Relaxed structures: Rb4PdPtC4

Films of Rb4PdPtC4 with (010) faces were cut to different thicknesses. Each has the bulk's composition, and bare surfaces. Indices refer to the conventional cell of the ordered crystal (C2/m). On the hexagonal axes of the simpler crystal in which Pt and Pd aren't told apart, (010) is of the type {11-20}. The in-plane lattice was held at the bulk's, and all atoms relaxed.

The (010) surface of Rb4PdPtC4 (C2/m), 5.3 Å film, relaxed in PBEsol (VASP):
20
Lattice="10.4306 0 0 -0.0002 9.2494 0 0 0 15.6703" pbc="T T F"
Rb 1.635 2.312 6.133
Rb 6.85 2.314 6.133
Rb 3.58 6.936 6.133
Rb 8.795 6.938 6.133
Pt 0 0 7.834
C 1.964 0 7.834
C 3.235 0 7.834
Pd 5.215 0 7.834
C 7.196 0 7.834
C 8.467 0 7.834
Pd 0 4.625 7.836
C 1.98 4.625 7.836
C 3.252 4.625 7.836
Pt 5.215 4.625 7.836
C 7.179 4.625 7.836
C 8.45 4.625 7.836
Rb 3.58 2.313 9.537
Rb 8.795 2.311 9.537
Rb 1.635 6.938 9.537
Rb 6.85 6.937 9.537

The (010) surface of Rb4PdPtC4 (C2/m), 8.0 Å film, relaxed in PBEsol (VASP):
30
Lattice="10.4306 0 0 -0.0002 9.2494 0 0 0 18.3405" pbc="T T F"
Rb 6.797 1.818 6.53
Rb 3.634 7.431 6.53
Rb 1.564 1.809 6.565
Pd 0 4.625 6.567
C 3.25 4.578 6.573
Pt 5.215 4.625 6.575
C 8.449 4.584 6.581
C 1.982 4.666 6.581
C 7.18 4.672 6.573
Rb 8.867 7.44 6.565
Pt 0 0 9.17
Pd 5.215 0 9.17
C 7.193 0.017 9.17
C 8.467 0.006 9.17
Rb 3.871 3.126 9.17
Rb 9.061 3.129 9.17
Rb 1.37 6.12 9.17
Rb 6.559 6.123 9.17
C 1.963 9.243 9.17
C 3.237 9.233 9.17
Rb 1.564 1.809 11.776
Rb 6.797 1.818 11.81
Pd 0 4.625 11.773
C 3.25 4.578 11.767
Pt 5.215 4.625 11.766
C 8.449 4.584 11.76
C 1.982 4.666 11.76
C 7.18 4.672 11.767
Rb 3.634 7.431 11.81
Rb 8.867 7.44 11.776

The (010) surface of Rb4PdPtC4 (C2/m), 10.7 Å film, relaxed in PBEsol (VASP):
40
Lattice="10.4306 0 0 -0.0002 9.2494 0 0 0 21.0108" pbc="T T F"
Rb 1.635 1.851 6.446
Rb 6.855 1.853 6.434
Rb 3.575 7.397 6.434
Rb 8.795 7.399 6.446
Pd 0 4.625 6.853
C 3.25 4.584 6.863
Pt 5.215 4.625 6.864
C 8.449 4.582 6.867
C 1.982 4.668 6.867
C 7.18 4.666 6.863
Pt 0 0 8.841
Pd 5.215 0 8.84
C 3.236 0.004 8.861
C 8.467 0.009 8.857
C 1.964 9.241 8.857
C 7.194 9.246 8.861
Rb 3.832 3.09 9.398
Rb 9.044 3.08 9.389
Rb 1.387 6.17 9.389
Rb 6.599 6.159 9.398
Rb 1.384 1.534 11.613
Rb 6.602 1.545 11.622
Rb 3.828 7.705 11.622
Rb 9.047 7.715 11.613
Pd 0 4.625 12.17
C 1.979 4.621 12.15
C 3.251 4.633 12.153
Pt 5.215 4.625 12.17
C 7.179 4.616 12.153
C 8.452 4.629 12.15
Pt 0 0 14.147
C 1.965 0.041 14.148
C 7.197 0.043 14.144
C 3.233 9.207 14.144
C 8.465 9.209 14.148
Pd 5.215 0 14.157
Rb 3.58 2.774 14.564
Rb 8.791 2.772 14.576
Rb 1.64 6.478 14.576
Rb 6.85 6.476 14.564
